Relaxed structures: CuAlTe2

Films of CuAlTe2 with (110) faces were cut to different thicknesses. Each has the bulk's composition, and bare surfaces. The in-plane lattice was held at the bulk's, and all atoms relaxed.

The (110) surface of CuAlTe2 (I-42d), 4.3 Å film, relaxed in PBE (GPAW):
8
Lattice="7.4288 -0.0004 0 -2.4341 7.0187 0 0 0 15.2279" pbc="T T F"
Te 0.801 4.447 6.036
Te 6.196 0.976 6.596
Al 1.735 6.5 7.32
Cu -1.207 3.868 7.435
Cu 2.507 3.868 7.793
Al -1.98 6.501 7.908
Te 2.481 0.976 8.632
Te 4.515 4.447 9.192

The (110) surface of CuAlTe2 (I-42d), 6.5 Å film, relaxed in PBE (GPAW):
12
Lattice="7.4288 -0.0004 0 -2.4341 7.0187 0 0 0 17.3806" pbc="T T F"
Te 1.174 4.393 6.205
Te 6.197 0.865 6.5
Cu -0.873 3.348 7.324
Al 1.588 6.649 7.366
Al 7.411 0.012 8.69
Te 2.367 1.176 8.666
Cu 1.695 4.08 8.69
Te 4.659 4.396 8.714
Al -0.767 3.339 10.014
Cu 1.545 6.747 10.057
Te 6.208 0.88 10.881
Te 1.229 4.47 11.176

The (110) surface of CuAlTe2 (I-42d), 8.6 Å film, relaxed in PBE (GPAW):
16
Lattice="7.4288 -0.0004 0 -2.4341 7.0187 0 0 0 19.5333" pbc="T T F"
Te 1.172 4.334 6.136
Te 6.153 0.806 6.48
Cu -0.917 3.287 7.091
Al 1.573 6.535 7.353
Cu 2.251 3.973 8.458
Al 7.39 0.076 8.683
Te 4.871 4.427 8.667
Te 2.419 1.125 8.754
Al 6.173 3.586 10.85
Te 1.202 4.634 10.779
Te 6.088 0.918 10.866
Cu 3.468 0.464 11.075
Al 2.79 3.026 12.18
Cu -2.134 6.797 12.443
Te 4.936 4.316 13.053
Te 2.389 0.825 13.398
